TaVSi (Pnma)

The starting structure is that of TaFeGe (Pnma), with Fe replaced by V, and Ge replaced by Si.

VASP relaxed the atoms and the lattice in PBE, with PBE PAW potentials (Si, V_pv, Ta_pv), a 520 eV cutoff, Gaussian smearing of 0.1 eV and 4×8×4 k-points along the computed cell's own vectors. The spins are collinear and spin–orbit coupling is left out, so no moment has an orbital part. An atom's moment is the part within a sphere round it, so the atoms' moments needn't add up to the cell's.

Computing times, on virtual CPUs of a shared server
Method | k-points | Work | Runs | Total CPU time
PBE (VASP) | 4×8×4 | 1 cell of 12 atoms, relaxed | 5 | 4.7 h
A total includes any relaxation, mostly from another method's geometry, and further runs for band edges, spin states, other properties or references, whose cells and meshes can differ.

The atoms moved far, or the cell changed much in shape, as it relaxed. So its bonds may not be those of the starting structure. The PBE formation energy is against the pure elements, each relaxed by the same method, and has no fitted corrections. In a test on known compounds, such values lay typically 0.05 eV per atom from measured enthalpies, and over 0.18 in one case of ten. It doesn't show whether the crystal is stable against other compounds.

The crystal is orthorhombic (Pnma). Its 12-atom cell in fractional coordinates:
a, b, c = 6.57, 3.397, 7.905 Å; α, β, γ = 90°, 90°, 90°
Si 0.754 0.25 0.6383
Si 0.254 0.25 0.8617
Si 0.246 0.75 0.3617
Si 0.746 0.75 0.1383
V 0.1299 0.25 0.561
V 0.6299 0.25 0.939
V 0.8701 0.75 0.439
V 0.3701 0.75 0.061
Ta 0.0452 0.25 0.167
Ta 0.5452 0.25 0.333
Ta 0.9548 0.75 0.833
Ta 0.4548 0.75 0.667

Spin moments in μB, in the same order of atoms:
PBE: 0.00 0.00 0.00 0.00 0.00 0.00 0.00 0.00 0.00 0.00 0.00 0.00

Net spin moment of the 12-atom cell: PBE gives 0.00 μB
Formation energy: PBE gives −0.622 eV/atom
Volume: PBE gives 14.70 Å³ per atom

In PBE the state given has no atom with a moment of 0.1 μB or more, and no gap or one of under 0.1 eV. Its spins started with sizes of 2.5 μB on V. The crystal was first relaxed from a start with parallel spins, and two other patterns of signs were then tried at that geometry. Both ended with much the same moments as the first. An order that wasn't tried may lie lower. The relaxation kept the symmetry of the atoms and their starting spins. Any distortions of under 0.02 Å were then averaged out.